Relaxed structures: TiMoSi4

In TiMoSi4, a fraction x of the Mo atoms was replaced by V. Every composition used one cell of 12 atoms with 2 of these sites, and the atoms and the lattice relaxed.

TiMoSi4 (F222), relaxed in r2SCAN (VASP):
{"group": "F222", "cell": {"a": 4.665, "b": 8.261, "c": 8.522}, "sites": [["Mo", "4d", 0.25, 0.25, 0.75], ["Si", "8f", 0, 0.1518, 0], ["Si", "8i", 0.25, 0.0913, 0.25], ["Ti", "4b", 0, 0, 0.5]]}

TiMoSi4 (F222), relaxed in r2SCAN+rVV10 (VASP):
{"group": "F222", "cell": {"a": 4.657, "b": 8.235, "c": 8.517}, "sites": [["Mo", "4d", 0.25, 0.25, 0.75], ["Si", "8f", 0, 0.1521, 0], ["Si", "8i", 0.25, 0.091, 0.25], ["Ti", "4b", 0, 0, 0.5]]}

Ti2VMoSi8 (C222), relaxed in PBEsol (GPAW):
{"group": "C222", "cell": {"a": 8.111, "b": 8.482, "c": 4.656}, "sites": [["Mo", "2d", 0, 0, 0.5], ["Si", "4e", 0.1652, 0, 0], ["Si", "4f", 0.1587, 0.5, 0.5], ["Si", "8l", 0.0922, 0.2522, 0.7548], ["Ti", "4k", 0.25, 0.25, 0.2519], ["V", "2b", 0, 0.5, 0]]}

Ti2VMoSi8 (C222), relaxed in r2SCAN+rVV10 (VASP):
{"group": "C222", "cell": {"a": 8.137, "b": 8.471, "c": 4.654}, "sites": [["Mo", "2d", 0, 0, 0.5], ["Si", "4e", 0.1642, 0, 0], ["Si", "4f", 0.1571, 0.5, 0.5], ["Si", "8l", 0.0936, 0.2523, 0.7551], ["Ti", "4k", 0.25, 0.25, 0.2521], ["V", "2b", 0, 0.5, 0]]}

TiVSi4 (F222), relaxed in r2SCAN+rVV10 (VASP):
{"group": "F222", "cell": {"a": 4.658, "b": 8.068, "c": 8.402}, "sites": [["Si", "8f", 0, 0.1605, 0], ["Si", "8i", 0.25, 0.0877, 0.25], ["Ti", "4b", 0, 0, 0.5], ["V", "4d", 0.25, 0.25, 0.75]]}
